Monoclinic Mn2ReFeB4 from first principles

Mn2ReFeB4 was modelled from Mn3FeB4 (Pm) by replacing 33.3% of the Mn by Re in an ordered pattern.

We optimised the atoms and lattice with plane-wave r2SCAN, keeping the symmetry. For comparison we relaxed it with the hybrid HSE06 and PBEsol.

Computing times, on virtual CPUs of a shared AMD EPYC server
Method | k-points | One run
r2SCAN | 9×12×7 | 3.9 min on 1 CPU
PBEsol | 9×12×7 | 3.1 min on 1 CPU
r2SCAN (second run) | 9×12×7 | 2.7 min on 1 CPU
HSE06 | 7×10×6 | 91 s on 8 CPUs
PBEsol+DMFT (w2dynamics) | 12×8×6 | not given
One run is the wall time to compute the 8-atom cell from scratch, at fixed geometry with those k-points, plus any analysis of its bands, orbitals and charges, which differs between methods. DMFT's k-points and times are for primitive cells, which can have fewer atoms, and one run covers its bands and all the iterations of its loop.

r2SCAN tends to overstate a metal's moments. The formation energy's elemental references include antiferromagnetic fcc Mn. HSE06 tends to make a metal's bands too wide and its moments too large, so a GGA is often nearer to measurement. Bulk Mn2ReFeB4 was computed with parallel spins. At its relaxed geometry under PBEsol, the lower of two antiparallel starts ends about 20 meV per magnetic atom higher, and no other order was tried. That test may not hold for r2SCAN, which finds much larger moments.

The crystal is monoclinic, Pm (No. 6), with a = 4.210 Å, b = 2.973 Å, c = 5.686 Å, β = 90.4°. Its sites are B 1a (0.502, 0, 0.856), 1a (0.240, 0, 0.362), 1b (0.726, 1/2, 0.786), 1b (0.012, 1/2, 0.296); Re 1a (0.004, 0, 0.001); Mn 1a (0.741, 0, 0.501), 1b (0.506, 1/2, 0.154); Fe 1b (0.250, 1/2, 0.637).

Property | Method and value
Formation energy (eV/atom) | r2SCAN gives −0.380, HSE06 gives −0.237, PBEsol gives −0.439
Spin moment per atom (μB) | r2SCAN gives 0.95, HSE06 gives 1.10, PBEsol gives 0.68
Volume per atom (Å³) | r2SCAN gives 8.90, HSE06 gives 9.18, PBEsol gives 8.53
Bulk modulus (GPa) | PBEsol gives 300

It has no band gap in r2SCAN, and the states at the Fermi level are mainly Mn d and Fe d. It has none in HSE06 either. Dynamical mean-field theory (PBEsol+DMFT in w2dynamics; U = 6.6 eV and J = 0.82 eV on Fe d; U = 6 eV and J = 0.76 eV on Mn d) describes the paramagnet at 600 K. Such results depend on U and J. The paramagnet is a bad metal, in which d electrons of Mn scatter too strongly to form quasiparticles, so it has no mass enhancement. It has unscreened d moments of up to 1.8 μB.

At 0 K, r2SCAN finds no imaginary vibration at the zone centre. Its r2SCAN energy of mixing from Mn3FeB4 and Re3FeB4 in the Pm structure is −28 meV/atom.